Relaxed structures from a DFT study of InAs (F-43m) with Si on 3.7% of the As sites (6.6×10²⁰ cm⁻³); periodic array of neutral dopants, at the undoped r2SCAN+rVV10 lattice

They can include metastable forms, forms that only their symmetry keeps from distorting, and reference structures, such as a clean host or a free molecule. Many lattices were held, and may come from another functional.

A doped cell (In27SiAs26), relaxed in r2SCAN on the undoped crystal's lattice:
{"group": "F-43m", "cell": {"a": 18.247}, "sites": [["As", "16e", 0.0833, 0.0833, 0.5833], ["As", "16e", 0.0834, 0.0834, 0.9166], ["As", "24g", 0.0831, 0.25, 0.75], ["As", "48h", 0.0835, 0.0835, 0.2507], ["In", "4a", 0, 0, 0], ["In", "16e", 0.1667, 0.1667, 0.6667], ["In", "16e", 0.1691, 0.1691, 0.3309], ["In", "24f", 0, 0, 0.3331], ["In", "48h", 0.0006, 0.1665, 0.1665], ["Si", "4c", 0.25, 0.25, 0.25]]}
